Monoclinic Pb5Ge6C from first principles

Pb5Ge6C was built from Sn5Ge6C (Pm; itself made from Ge by substitution) by replacing Sn by Pb.

Our DFT code relaxed the cell in r2SCAN, with our DFT code's soft PAW datasets, plane waves to 500 eV, Gaussian smearing of 0.1 eV. A copy was also relaxed with the hybrid HSE06 (our DFT code) and PBEsol (our DFT code).

Computing times, on virtual CPUs of a shared AMD EPYC server
Method | k-points | One run
r2SCAN (our DFT code) | 4×7×3 | 2.9 min on 1 CPU
r2SCAN (VASP) | 4×7×3 | not given
PBEsol (our DFT code) | 4×7×3 | 1.7 min on 1 CPU
MS-B86bl (VASP) | 4×7×3 | not given
rSCAN (VASP) | 4×7×3 | not given
HSE12 (our DFT code) | 4×7×3 | 2 min on 6 CPUs
HSE06 (our DFT code) | 4×7×3 | 85 s on 6 CPUs
One run is the wall time to compute the 12-atom cell from scratch, at fixed geometry with those k-points, plus any analysis of its bands, orbitals and charges, which differs between methods.

An atom moved by 1.4 Å as the cell relaxed, so its bonds may not be those that it was built with. The cell's proportions changed by 50% as it relaxed. A machine-learned potential finds that this structure, once disturbed, distorts and gains at least 24 meV per atom. The formation energy's elemental references include diamond-cubic C. HSE06 tends to make a metal's bands too wide and its moments too large, so a GGA is often nearer to measurement. The density of states is a broadened average over interpolated bands, and can be 20% or more from the value at the Fermi level itself.

Property | Method and value
Formation energy (eV/atom) | r2SCAN gives 0.387, HSE06 gives 0.412, PBEsol gives 0.336
Volume per atom (Å³) | r2SCAN gives 25.53, HSE06 gives 25.17, PBEsol gives 24.46
Density of states within 0.4 eV of E_F (states/eV per atom) | r2SCAN gives 0.39, HSE06 gives 0.34, PBEsol gives 0.40

It has no band gap in r2SCAN, and the states at the Fermi level are mainly Pb p and Ge p. It has none in HSE12 or HSE06 either.

At 0 K, the machine-learned potential PET-OMAD-S finds no imaginary vibration at the zone centre. In r2SCAN it is unstable against its elements.

Monoclinic, Pm (No. 6), with a = 8.514 Å, b = 3.202 Å, c = 11.238 Å, β = 90.4°
C 1b (0.551, 1/2, 0.2165)
Ge 1b (0.746, 1/2, 0.8871), 1b (0.526, 1/2, 0.0447), 1a (0.282, 0, 0.9925), 1a (0.925, 0, 0.3573), 1a (0.572, 0, 0.5073), 1a (0.639, 0, 0.2874)
Pb 1a (0.939, 0, 0.0649), 1a (0.446, 0, 0.7599), 1b (0.254, 1/2, 0.5405), 1b (0.262, 1/2, 0.2496), 1b (0.858, 1/2, 0.5923)